Relaxed structures: HfSnS4

In HfSnS4, one Hf atom in 4 was replaced by Ti, Zr or Nb. All runs used one cell of 24 atoms, in which the atoms and the lattice relaxed.

Ti substituting for Hf in HfSnS4 (P-3m1), 1 in 4, relaxed in r2SCAN+D3(BJ) (VASP):
{"group": "P-3m1", "cell": {"a": 7.234, "c": 11.753}, "sites": [["Hf", "3e", 0, 0.5, 0], ["S", "2d", "1/3", "2/3", 0.3742], ["S", "2d", "1/3", "2/3", 0.8783], ["S", "6i", 0.1619, 0.3238, 0.1188], ["S", "6i", 0.1667, 0.3333, 0.6255], ["Sn", "1b", 0, 0, 0.5], ["Sn", "3f", 0, 0.5, 0.5], ["Ti", "1a", 0, 0, 0]]}

Ti substituting for Hf in HfSnS4 (P-3m1), 1 in 4, relaxed in PBE+D3(BJ) (VASP):
{"group": "P-3m1", "cell": {"a": 7.218, "c": 11.504}, "sites": [["Hf", "3e", 0, 0.5, 0], ["S", "2d", "1/3", "2/3", 0.3696], ["S", "2d", "1/3", "2/3", 0.8744], ["S", "6i", 0.1616, 0.3232, 0.1225], ["S", "6i", 0.1666, 0.3333, 0.63], ["Sn", "1b", 0, 0, 0.5], ["Sn", "3f", 0, 0.5, 0.5], ["Ti", "1a", 0, 0, 0]]}

Zr substituting for Hf in HfSnS4 (P-3m1), 1 in 4, relaxed in r2SCAN+D3(BJ) (VASP):
{"group": "P-3m1", "cell": {"a": 7.294, "c": 11.784}, "sites": [["Hf", "3e", 0, 0.5, 0], ["S", "2d", "1/3", "2/3", 0.3757], ["S", "2d", "1/3", "2/3", 0.8792], ["S", "6i", 0.1667, 0.3333, 0.6243], ["S", "6i", 0.1683, 0.3365, 0.1214], ["Sn", "1b", 0, 0, 0.5], ["Sn", "3f", 0, 0.5, 0.5], ["Zr", "1a", 0, 0, 0]]}

Zr substituting for Hf in HfSnS4 (P-3m1), 1 in 4, relaxed in PBE+D3(BJ) (VASP):
{"group": "P-3m1", "cell": {"a": 7.277, "c": 11.546}, "sites": [["Hf", "3e", 0, 0.5, 0], ["S", "2d", "1/3", "2/3", 0.3713], ["S", "2d", "1/3", "2/3", 0.8755], ["S", "6i", 0.1666, 0.3333, 0.6288], ["S", "6i", 0.168, 0.336, 0.125], ["Sn", "1b", 0, 0, 0.5], ["Sn", "3f", 0, 0.5, 0.5], ["Zr", "1a", 0, 0, 0]]}

Nb substituting for Hf in HfSnS4 (P-3m1), 1 in 4, spin-polarized, relaxed in r2SCAN+D3(BJ) (VASP):
{"group": "P-3m1", "cell": {"a": 7.229, "c": 11.775}, "sites": [["Hf", "3e", 0, 0.5, 0], ["Nb", "1a", 0, 0, 0], ["S", "2d", "1/3", "2/3", 0.3745], ["S", "2d", "1/3", "2/3", 0.8781], ["S", "6i", 0.1643, 0.3285, 0.1214], ["S", "6i", 0.1667, 0.3334, 0.6254], ["Sn", "1b", 0, 0, 0.5], ["Sn", "3f", 0, 0.5, 0.5]]}

Nb substituting for Hf in HfSnS4 (P-3m1), 1 in 4, spin-polarized, relaxed in PBE+D3(BJ) (VASP):
{"group": "P-3m1", "cell": {"a": 7.204, "c": 11.515}, "sites": [["Hf", "3e", 0, 0.5, 0], ["Nb", "1a", 0, 0, 0], ["S", "2d", "1/3", "2/3", 0.3696], ["S", "2d", "1/3", "2/3", 0.8739], ["S", "6i", 0.1636, 0.3272, 0.1255], ["S", "6i", 0.1667, 0.3334, 0.6302], ["Sn", "1b", 0, 0, 0.5], ["Sn", "3f", 0, 0.5, 0.5]]}
